Relaxed structures: Ti2TaRu4Al

One point defect at a time was put into Ti2TaRu4Al: Ti-on-Al antisite; Ta vacancy. The perfect cell has 32 atoms. Its lattice was held, and the atoms relaxed.

A neutral Ti-on-Al antisite in Ti2TaRu4Al (R3m), 32-atom cell, relaxed in r2SCAN (doubtful: the result may have an error that comes from the set-up or the analysis):
{"group": "R3m", "cell": {"a": 8.683, "c": 21.315}, "sites": [["Al", "9b", 0.0001, 0.5, 0.7515], ["Ru", "3a", 0, 0, 0.1258], ["Ru", "3a", 0, 0, 0.3748], ["Ru", "3a", 0, 0, 0.6247], ["Ru", "3a", 0, 0, 0.8752], ["Ru", "9b", 0.001, 0.5005, 0.6242], ["Ru", "9b", 0.0012, 0.5006, 0.3744], ["Ru", "9b", 0.1671, 0.3341, 0.2089], ["Ru", "9b", 0.1673, 0.3346, 0.4593], ["Ta", "3a", 0, 0, 0.0022], ["Ta", "9b", 0.0031, 0.5015, 0.0017], ["Ti", "3a", 0, 0, 0.2483], ["Ti", "3a", 0, 0, 0.4975], ["Ti", "3a", 0, 0, 0.7525], ["Ti", "9b", 0.0002, 0.5001, 0.2482], ["Ti", "9b", 0.1688, 0.3375, 0.8314]]}

A neutral Ti-on-Al antisite in Ti2TaRu4Al (R3m), 32-atom cell, relaxed in PBEsol (doubtful: the result may have an error that comes from the set-up or the analysis):
{"group": "R3m", "cell": {"a": 8.637, "c": 21.201}, "sites": [["Al", "9b", 0.1667, 0.3334, 0.5818], ["Ru", "3a", 0, 0, 0.125], ["Ru", "3a", 0, 0, 0.3755], ["Ru", "3a", 0, 0, 0.625], ["Ru", "3a", 0, 0, 0.8742], ["Ru", "9b", 0.0008, 0.5004, 0.1245], ["Ru", "9b", 0.0012, 0.5006, 0.8739], ["Ru", "9b", 0.1672, 0.3344, 0.7093], ["Ru", "9b", 0.1672, 0.3345, 0.9588], ["Ta", "3a", 0, 0, 0.9981], ["Ta", "9b", 0.1681, 0.3362, 0.3317], ["Ti", "3a", 0, 0, 0.2476], ["Ti", "3a", 0, 0, 0.5022], ["Ti", "3a", 0, 0, 0.7517], ["Ti", "9b", 0.0039, 0.502, 0.5018], ["Ti", "9b", 0.1667, 0.3335, 0.0851]]}

A neutral Ta vacancy in Ti2TaRu4Al (R3m), 32-atom cell, relaxed in r2SCAN:
{"group": "R3m", "cell": {"a": 8.683, "c": 21.315}, "sites": [["Al", "3a", 0, 0, 0.7505], ["Al", "9b", 0.0044, 0.5022, 0.7503], ["Ru", "3a", 0, 0, 0.1251], ["Ru", "3a", 0, 0, 0.3752], ["Ru", "3a", 0, 0, 0.6235], ["Ru", "3a", 0, 0, 0.8738], ["Ru", "9b", 0.0023, 0.5011, 0.1272], ["Ru", "9b", 0.1669, 0.3338, 0.707], ["Ru", "9b", 0.1673, 0.3346, 0.9576], ["Ru", "9b", 0.1681, 0.3361, 0.2092], ["Ta", "9b", 0.0001, 0.5001, 0.0029], ["Ti", "3a", 0, 0, 0.247], ["Ti", "3a", 0, 0, 0.4983], ["Ti", "9b", 0.1675, 0.335, 0.8297], ["Ti", "9b", 0.1724, 0.3448, 0.5843]]}

A neutral Ta vacancy in Ti2TaRu4Al (R3m), 32-atom cell, relaxed in PBEsol:
{"group": "R3m", "cell": {"a": 8.637, "c": 21.201}, "sites": [["Al", "3a", 0, 0, 0.2495], ["Al", "9b", 0.169, 0.3381, 0.583], ["Ru", "3a", 0, 0, 0.126], ["Ru", "3a", 0, 0, 0.3768], ["Ru", "3a", 0, 0, 0.6248], ["Ru", "3a", 0, 0, 0.8748], ["Ru", "9b", 0.0004, 0.5002, 0.3759], ["Ru", "9b", 0.0014, 0.5007, 0.6265], ["Ru", "9b", 0.0027, 0.5014, 0.1241], ["Ru", "9b", 0.1678, 0.3356, 0.2059], ["Ta", "9b", 0.1667, 0.3335, 0.3307], ["Ti", "3a", 0, 0, 0.5015], ["Ti", "3a", 0, 0, 0.753], ["Ti", "9b", 0.0017, 0.5009, 0.5035], ["Ti", "9b", 0.0114, 0.5057, 0.7491]]}
